Computed properties of Sr2HfS2Se2 (I4/mmm)

This crystal was modelled from Ba2HfS2Se2 (I4/mmm) by replacing Ba by Sr.

Structure relaxed by HSE06 in the program VASP. Relaxed separately: r2SCAN (VASP), the machine-learned potential PET-MAD-S 1.6+D3(BJ) and mBEEF (VASP).

Computing times, on virtual CPUs of a shared Intel Xeon server
Method | k-points | One run
HSE06 (VASP) | 3×3×3 | not given
r2SCAN (VASP) | 5×5×5 | not given
TASK (GPAW) | 5×5×5 | 3.8 min on 4 CPUs
mBEEF (VASP) | 5×5×5 | not given
TPSSh (VASP) | 3×3×3 | not given
PET-MAD-S 1.6+D3(BJ) | n/a | under 1 s on 1 CPU
One run is the wall time to compute the 7-atom cell from scratch, at fixed geometry with those k-points, plus any analysis of its bands, orbitals and charges, which differs between methods. Semilocal runs correct the energies, forces and stresses of HSE06 (VASP) and TPSSh (VASP) for a coarse k-mesh, and a single run's time leaves them out.

A machine-learned potential finds that this structure, once disturbed, distorts and gains at least 34 meV per atom. The formation energy's elemental references include the S8 molecule. mBEEF is a meta-GGA that was fitted to molecules, solids and adsorption together. mBEEF typically makes a semiconductor's gap 0.5 eV too narrow. The HSE06 k-mesh is coarse, which can put its gap about 0.05 eV off.

Property | HSE06 | r2SCAN | PET-MAD-S 1.6+D3(BJ) | mBEEF
Band gap (eV) | 1.19 | 0.80 | n/a | 0.93
Formation energy (eV/atom) | −1.967 | −2.078 | −2.126 | −1.966
Volume per atom (Å³) | 26.88 | 26.99 | 26.56 | 27.14
Bulk modulus (GPa) | 61 | 62 | 59 | n/a
Harmonic-mean electron mass (m_e) | n/a | n/a | n/a | 0.278
Harmonic-mean hole mass (m_e) | n/a | 0.74 | n/a | 0.80
Shear modulus (GPa) | 32 | 32 | 31 | n/a

In HSE06 the gap is indirect; the conduction edge is mainly Hf d. LDA in the program GPAW disagrees on the band gap, giving 0.16 eV. Local-orbital AM05 in the program SIESTA disagrees on the band gap, giving 0.22 eV.

At 0 K, PBEsol in the program VASP finds it unstable, with imaginary vibration at the zone centre (down to 39i cm⁻¹).

{"space_group": "I4/mmm (No. 139)", "abc_angstrom": [4.883, 4.883, 15.785], "angles": [90, 90, 90], "sites": [["S", "4c", 0, 0.5, 0], ["Se", "4e", 0, 0, 0.1686], ["Sr", "4e", 0, 0, 0.3614], ["Hf", "2a", 0, 0, 0]]}

Hf has 4 S at 2.44 and 2 Se at 2.66 Å.